Relaxed structures: ScAuAg

The outermost plane of Ag on both faces of a (100) film of ScAuAg was replaced by Cu, Zn or Pd. The film has 15 atoms in its cell. They relaxed, at the in-plane lattice that an earlier step gave it.

A (100) film of ScAuAg, about 9 Å thick, relaxed in PBEsol:
15
Lattice="3.5124 0 0 0 8.7369 0 0 0 20.0248" pbc="T T F"
Ag 1.756 5.102 6.518
Sc 1.756 2.087 6.592
Au 1.756 7.894 6.568
Au 0 0.806 8.225
Ag 0 3.687 8.187
Sc 0 6.635 8.22
Sc 1.756 2.119 10.012
Ag 1.756 5.053 10.012
Au 1.756 7.94 10.012
Au 0 0.806 11.8
Ag 0 3.687 11.838
Sc 0 6.635 11.804
Sc 1.756 2.087 13.433
Ag 1.756 5.102 13.507
Au 1.756 7.894 13.457

A (100) film of ScAuAg, about 9 Å thick, relaxed in r2SCAN:
15
Lattice="3.5124 0 0 0 8.7369 0 0 0 20.0248" pbc="T T F"
Ag 1.756 5.086 6.411
Sc 1.756 2.075 6.532
Au 1.756 7.878 6.461
Ag 0 3.708 8.137
Au 0 0.816 8.197
Sc 0 6.655 8.171
Sc 1.756 2.118 10.012
Ag 1.756 5.052 10.012
Au 1.756 7.929 10.012
Au 0 0.816 11.828
Ag 0 3.708 11.888
Sc 0 6.655 11.854
Sc 1.756 2.075 13.493
Ag 1.756 5.086 13.614
Au 1.756 7.878 13.564

A (100) film of ScAuAg, about 9 Å thick, with Cu for the outermost Ag, relaxed in PBEsol:
15
Lattice="3.5124 0 0 0 8.7369 0 0 0 19.9876" pbc="T T F"
Sc 1.756 2.128 6.583
Au 1.756 7.805 6.578
Cu 1.756 5.162 6.773
Ag 0 3.708 8.118
Au 0 0.807 8.177
Sc 0 6.61 8.233
Sc 1.756 2.11 9.994
Ag 1.756 5.028 9.994
Au 1.756 7.954 9.994
Au 0 0.807 11.811
Sc 0 6.61 11.755
Ag 0 3.708 11.87
Cu 1.756 5.162 13.214
Sc 1.756 2.128 13.404
Au 1.756 7.805 13.41

A (100) film of ScAuAg, about 9 Å thick, with Cu for the outermost Ag, relaxed in r2SCAN:
15
Lattice="3.5124 0 0 0 8.7369 0 0 0 19.9876" pbc="T T F"
Sc 1.756 2.123 6.522
Au 1.756 7.784 6.472
Cu 1.756 5.152 6.687
Au 0 0.818 8.147
Ag 0 3.726 8.065
Sc 0 6.627 8.184
Sc 1.756 2.106 9.994
Ag 1.756 5.026 9.994
Au 1.756 7.941 9.994
Au 0 0.818 11.841
Sc 0 6.627 11.804
Ag 0 3.726 11.922
Cu 1.756 5.152 13.301
Sc 1.756 2.123 13.466
Au 1.756 7.784 13.515

A (100) film of ScAuAg, about 9 Å thick, with Zn for the outermost Ag, relaxed in PBEsol:
15
Lattice="3.5124 0 0 0 8.7369 0 0 0 19.9876" pbc="T T F"
Sc 1.756 2.06 6.57
Zn 1.756 5.157 6.608
Au 1.756 7.836 6.621
Ag 0 3.72 8.058
Au 0 0.807 8.188
Sc 0 6.624 8.27
Sc 1.756 2.138 9.994
Ag 1.756 5.014 9.994
Au 1.756 7.973 9.994
Sc 0 6.624 11.717
Au 0 0.807 11.8
Ag 0 3.72 11.93
Sc 1.756 2.06 13.417
Zn 1.756 5.157 13.379
Au 1.756 7.836 13.366

A (100) film of ScAuAg, about 9 Å thick, with Zn for the outermost Ag, relaxed in r2SCAN:
15
Lattice="3.5124 0 0 0 8.7369 0 0 0 19.9876" pbc="T T F"
Sc 1.756 2.057 6.512
Zn 1.756 5.146 6.53
Au 1.756 7.81 6.523
Ag 0 3.738 8.011
Au 0 0.818 8.149
Sc 0 6.646 8.227
Sc 1.756 2.127 9.994
Ag 1.756 5.014 9.994
Au 1.756 7.965 9.994
Au 0 0.818 11.839
Sc 0 6.646 11.761
Ag 0 3.738 11.977
Sc 1.756 2.057 13.476
Zn 1.756 5.146 13.457
Au 1.756 7.81 13.464

A (100) film of ScAuAg, about 9 Å thick, with Pd for the outermost Ag, relaxed in PBEsol:
15
Lattice="3.5124 0 0 0 8.7369 0 0 0 19.9876" pbc="T T F"
Au 1.756 7.909 6.516
Sc 1.756 2.226 6.601
Pd 1.756 5.097 6.779
Au 0 0.787 8.136
Sc 0 6.584 8.169
Ag 0 3.643 8.32
Sc 1.756 2.037 9.994
Ag 1.756 5.076 9.994
Au 1.756 7.927 9.994
Ag 0 3.643 11.667
Sc 0 6.584 11.819
Au 0 0.787 11.851
Pd 1.756 5.097 13.208
Sc 1.756 2.226 13.387
Au 1.756 7.909 13.472

A (100) film of ScAuAg, about 9 Å thick, with Pd for the outermost Ag, relaxed in r2SCAN:
15
Lattice="3.5124 0 0 0 8.7369 0 0 0 19.9876" pbc="T T F"
Au 1.756 7.902 6.412
Sc 1.756 2.221 6.541
Pd 1.756 5.093 6.692
Au 0 0.793 8.105
Sc 0 6.596 8.116
Ag 0 3.659 8.281
Sc 1.756 2.028 9.994
Ag 1.756 5.069 9.994
Au 1.756 7.909 9.994
Ag 0 3.659 11.707
Au 0 0.793 11.883
Sc 0 6.596 11.872
Pd 1.756 5.093 13.296
Sc 1.756 2.221 13.447
Au 1.756 7.902 13.575
